Relaxed structures: Nb3Mn2Pd

In Nb3Mn2Pd, a fraction x of the Pd atoms was replaced by Ag. Every composition used one cell of 12 atoms with 2 of these sites, and the atoms and the lattice relaxed.

Nb3Mn2Pd (P4/mmm), relaxed in optB86b-vdW (VASP):
{"group": "P4/mmm", "cell": {"a": 2.97, "c": 10.207}, "sites": [["Mn", "2h", 0.5, 0.5, 0.1513], ["Nb", "1a", 0, 0, 0], ["Nb", "2g", 0, 0, 0.3055], ["Pd", "1d", 0.5, 0.5, 0.5]]}

Nb3Mn2Pd (P4/mmm), relaxed in MS0 (VASP):
{"group": "P4/mmm", "cell": {"a": 2.966, "c": 10.171}, "sites": [["Mn", "2h", 0.5, 0.5, 0.1535], ["Nb", "1a", 0, 0, 0], ["Nb", "2g", 0, 0, 0.3066], ["Pd", "1d", 0.5, 0.5, 0.5]]}

Nb3Mn2Pd (P4/mmm), relaxed in HISS (our DFT code):
{"group": "P4/mmm", "cell": {"a": 2.985, "c": 10.052}, "sites": [["Mn", "2h", 0.5, 0.5, 0.1545], ["Nb", "1a", 0, 0, 0], ["Nb", "2g", 0, 0, 0.306], ["Pd", "1d", 0.5, 0.5, 0.5]]}

Nb6Mn4AgPd (I4/mmm), relaxed in PBEsol (our DFT code):
{"group": "I4/mmm", "cell": {"a": 4.17, "c": 20.508}, "sites": [["Ag", "2b", 0, 0, 0.5], ["Mn", "4e", 0, 0, 0.1762], ["Mn", "4e", 0, 0, 0.3245], ["Nb", "4d", 0, 0.5, 0.25], ["Nb", "8g", 0, 0.5, 0.0995], ["Pd", "2a", 0, 0, 0]]}

Nb6Mn4AgPd (I4/mmm), relaxed in optB86b-vdW (VASP):
{"group": "I4/mmm", "cell": {"a": 4.206, "c": 20.651}, "sites": [["Ag", "2b", 0, 0, 0.5], ["Mn", "4e", 0, 0, 0.176], ["Mn", "4e", 0, 0, 0.3248], ["Nb", "4d", 0, 0.5, 0.25], ["Nb", "8g", 0, 0.5, 0.0994], ["Pd", "2a", 0, 0, 0]]}

Nb6Mn4AgPd (I4/mmm), relaxed in MS0 (VASP):
{"group": "I4/mmm", "cell": {"a": 4.195, "c": 20.654}, "sites": [["Ag", "2b", 0, 0, 0.5], ["Mn", "4e", 0, 0, 0.1767], ["Mn", "4e", 0, 0, 0.3235], ["Nb", "4d", 0, 0.5, 0.25], ["Nb", "8g", 0, 0.5, 0.0999], ["Pd", "2a", 0, 0, 0]]}

Nb6Mn4AgPd (I4/mmm), relaxed in HSE06 (our DFT code):
{"group": "I4/mmm", "cell": {"a": 4.198, "c": 20.629}, "sites": [["Ag", "2b", 0, 0, 0.5], ["Mn", "4e", 0, 0, 0.1757], ["Mn", "4e", 0, 0, 0.325], ["Nb", "4d", 0, 0.5, 0.25], ["Nb", "8g", 0, 0.5, 0.1006], ["Pd", "2a", 0, 0, 0]]}

Nb6Mn4AgPd (I4/mmm), relaxed in HISS (our DFT code):
{"group": "I4/mmm", "cell": {"a": 4.248, "c": 20.195}, "sites": [["Ag", "2b", 0, 0, 0.5], ["Mn", "4e", 0, 0, 0.1739], ["Mn", "4e", 0, 0, 0.3268], ["Nb", "4d", 0, 0.5, 0.25], ["Nb", "8g", 0, 0.5, 0.099], ["Pd", "2a", 0, 0, 0]]}

Nb3Mn2Ag (P4/mmm), relaxed in r2SCAN (our DFT code):
{"group": "P4/mmm", "cell": {"a": 2.979, "c": 10.46}, "sites": [["Ag", "1d", 0.5, 0.5, 0.5], ["Mn", "2h", 0.5, 0.5, 0.1466], ["Nb", "1a", 0, 0, 0], ["Nb", "2g", 0, 0, 0.2959]]}

Nb3Mn2Ag (P4/mmm), relaxed in optB86b-vdW (VASP):
{"group": "P4/mmm", "cell": {"a": 2.984, "c": 10.411}, "sites": [["Ag", "1d", 0.5, 0.5, 0.5], ["Mn", "2h", 0.5, 0.5, 0.1469], ["Nb", "1a", 0, 0, 0], ["Nb", "2g", 0, 0, 0.2972]]}

Nb3Mn2Ag (P4/mmm), relaxed in HSE06 (our DFT code):
{"group": "P4/mmm", "cell": {"a": 2.974, "c": 10.462}, "sites": [["Ag", "1d", 0.5, 0.5, 0.5], ["Mn", "2h", 0.5, 0.5, 0.1466], ["Nb", "1a", 0, 0, 0], ["Nb", "2g", 0, 0, 0.2941]]}

Nb3Mn2Ag (P4/mmm), relaxed in HISS (our DFT code):
{"group": "P4/mmm", "cell": {"a": 3.011, "c": 10.223}, "sites": [["Ag", "1d", 0.5, 0.5, 0.5], ["Mn", "2h", 0.5, 0.5, 0.1504], ["Nb", "1a", 0, 0, 0], ["Nb", "2g", 0, 0, 0.2971]]}
